Zr2BC (Cmcm)

This crystal was modelled from Zr2BN (Cmcm) by replacing N by C.

The geometry is from r2SCAN (our DFT code, 500 eV cutoff) under symmetry constraints. Single-point runs followed with RPA@r2SCAN (VASP). Values from PBEsol (our DFT code) and the machine-learned potential PET-OMat-S follow a separate relaxation.

Computing times, on virtual CPUs of a shared AMD EPYC server
Method | k-points | One run
r2SCAN (our DFT code) | 12×11×11 | 1.8 min on 1 CPU
PBEsol (our DFT code) | 12×11×11 | 58 s on 1 CPU
r2SCAN (our DFT code, second run) | 12×11×11 | 77 s on 1 CPU
MS1 (VASP) | 12×11×11 | not given
RPA@r2SCAN (VASP) | n/a | not given
PET-OMat-S | n/a | under 1 s on 1 CPU
One run is the wall time to compute the 8-atom cell from scratch, at fixed geometry with those k-points, plus any analysis of its bands, orbitals and charges, which differs between methods. The RPA's time for a cell covers about twenty starts of its program, on the primitive cell and several k-meshes, which count as one run.

The formation energy's elemental references include diamond-cubic C. The RPA's numerical error is about 5 meV per atom in a crystal with a clear gap and 15 in one without, or at times three times that, so it doesn't resolve smaller differences. The density of states is a broadened average over interpolated bands, and can be 20% or more from the value at the Fermi level itself.

The crystal is orthorhombic (Cmcm). Its primitive cell in POSCAR format:
Zr2BC
1.0
0 0 -3.2683
-3.4287 0 0
-1.7144 9.6392 0
B C Zr
2 2 4
Direct
0.75 0.5244 0.9512
0.25 0.4756 0.0488
0.75 0.8111 0.3779
0.25 0.1889 0.6221
0.75 0.9297 0.1406
0.25 0.0703 0.8594
0.75 0.6925 0.6151
0.25 0.3075 0.3849

Property | r2SCAN | PBEsol | RPA@r2SCAN | PET-OMat-S
Formation energy (eV/atom) | −0.922 | −0.857 | −0.890 | −0.826
Volume per atom (Å³) | 13.50 | 13.18 | n/a | 13.48
Bulk modulus (GPa) | 200 | 205 | n/a | 184
Density of states at E_F (states/eV per atom) | 0.33 | 0.37 | n/a | n/a
Shear modulus (GPa) | 144 | 141 | n/a | 119
Debye temperature from elasticity (K) | 659 | 652 | n/a | 600
Highest phonon at Γ (cm⁻¹) | n/a | 664 | n/a | 621

It has no band gap in r2SCAN, and the states at the Fermi level are mainly Zr d.

At 0 K, PBEsol finds no imaginary vibration at the zone centre.